Relaxed structures: Ga4SeS3

Sheets with different numbers of (100) layers were taken from layered Ga4SeS3, stacked as in the bulk. Indices refer to the conventional cell of the ordered crystal (Cm). On the hexagonal axes of the simpler crystal in which S and Se aren't told apart, (100) is of the type {0001}. Each sheet stands free in vacuum, and its atoms and in-plane lattice relaxed.

Ga4SeS3 (Cm), relaxed in PBE+D3(BJ) (GPAW):
{"group": "Cm", "cell": {"a": 15.684, "b": 3.661, "c": 6.334, "beta": 97.7}, "sites": [["Ga", "2a", 0.0772, 0, 0.029], ["Ga", "2a", 0.0778, 0.5, 0.5229], ["Ga", "2a", 0.4198, 0.5, 0.9733], ["Ga", "2a", 0.4202, 0, 0.4731], ["S", "2a", 0.1468, 0, 0.382], ["S", "2a", 0.3505, 0, 0.1172], ["S", "2a", 0.3509, 0.5, 0.6165], ["Se", "2a", 0.1568, 0.5, 0.886]]}

A sheet of Ga4SeS3 (Cm), 1 layer, relaxed in r2SCAN+D3(BJ) (VASP):
8
Lattice="6.2802 0 0 0 3.6303 0 0 0 17.7606" pbc="T T F"
Se 1.045 1.815 6.522
S 4.188 0 6.697
Ga 6.261 0 7.744
Ga 3.16 1.815 7.742
Ga 0 0 10.175
Ga 3.139 1.815 10.173
S 2.094 0 11.223
S 5.234 1.815 11.225

A sheet of Ga4SeS3 (Cm), 1 layer, relaxed in PBE+D3(BJ) (GPAW):
8
Lattice="6.3319 0 0 0 3.6603 0 0 0 17.7606" pbc="T T F"
Se 1.052 1.83 6.479
S 4.221 0 6.66
Ga 6.317 0 7.732
Ga 3.178 1.83 7.733
Ga 0.004 0 10.185
Ga 3.165 1.83 10.185
S 2.113 0 11.265
S 5.279 1.83 11.263

A sheet of Ga4SeS3 (Cm), 2 layers, relaxed in r2SCAN+D3(BJ) (VASP):
16
Lattice="6.2792 0 0 0 3.6307 0 0 0 25.5326" pbc="T T F"
Se 1.048 1.815 6.47
S 4.191 0 6.653
Ga 6.266 0 7.693
Ga 3.159 1.815 7.695
Ga 0.014 0 10.124
Ga 3.146 1.815 10.125
S 2.105 0 11.177
S 5.242 1.815 11.169
Se 6.275 0 14.359
S 3.14 1.815 14.507
Ga 2.118 0 15.559
Ga 5.205 1.815 15.569
Ga 2.095 0 17.99
Ga 5.225 1.815 17.999
S 1.046 1.815 19.035
S 4.184 0 19.055

A sheet of Ga4SeS3 (Cm), 2 layers, relaxed in PBE+D3(BJ) (GPAW):
16
Lattice="6.3326 0 0 0 3.6604 0 0 0 25.5326" pbc="T T F"
Se 1.053 1.83 6.465
S 4.222 0 6.654
Ga 6.322 0 7.719
Ga 3.176 1.83 7.724
Ga 0.009 0 10.17
Ga 3.163 1.83 10.175
S 5.279 1.83 11.24
S 2.115 0 11.256
Se 6.331 0 14.284
S 3.171 1.83 14.43
Ga 2.137 0 15.51
Ga 5.256 1.83 15.523
Ga 2.122 0 17.962
Ga 5.277 1.83 17.974
S 1.063 1.83 19.036
S 4.227 0 19.057

A sheet of Ga4SeS3 (Cm), 3 layers, relaxed in r2SCAN+D3(BJ) (VASP):
24
Lattice="6.2804 0 0 0 3.6318 0 0 0 33.3046" pbc="T T F"
Se 1.047 1.816 6.475
S 4.191 0 6.66
Ga 6.267 0 7.698
Ga 3.159 1.816 7.701
Ga 0.014 0 10.128
Ga 3.145 1.816 10.131
S 2.105 0 11.181
S 5.242 1.816 11.169
Se 0.003 0 14.312
S 3.15 1.816 14.463
Ga 2.126 0 15.511
Ga 5.216 1.816 15.522
Ga 2.102 0 17.939
Ga 5.238 1.816 17.948
S 4.192 0 18.994
S 1.057 1.816 18.985
Se 5.232 1.816 22.13
S 2.097 0 22.275
Ga 4.161 0 23.338
Ga 1.075 1.816 23.327
Ga 4.185 0 25.767
Ga 1.055 1.816 25.757
S 0.005 0 26.8
S 3.144 1.816 26.822

A sheet of Ga4SeS3 (Cm), 3 layers, relaxed in PBE+D3(BJ) (GPAW):
24
Lattice="6.3334 0 0 0 3.6607 0 0 0 33.3046" pbc="T T F"
Se 1.054 1.83 6.466
S 4.223 0 6.656
Ga 6.323 0 7.721
Ga 3.176 1.83 7.725
Ga 0.009 0 10.172
Ga 3.163 1.83 10.176
S 5.28 1.83 11.24
S 2.116 0 11.257
Se 6.332 0 14.271
S 3.171 1.83 14.424
Ga 2.133 0 15.501
Ga 5.259 1.83 15.511
Ga 2.118 0 17.951
Ga 5.282 1.83 17.959
S 4.226 0 19.032
S 1.064 1.83 19.026
Se 5.284 1.83 22.057
S 2.122 0 22.2
Ga 4.207 0 23.294
Ga 1.089 1.83 23.281
Ga 4.228 0 25.744
Ga 1.074 1.83 25.733
S 0.014 0 26.806
S 3.178 1.83 26.828
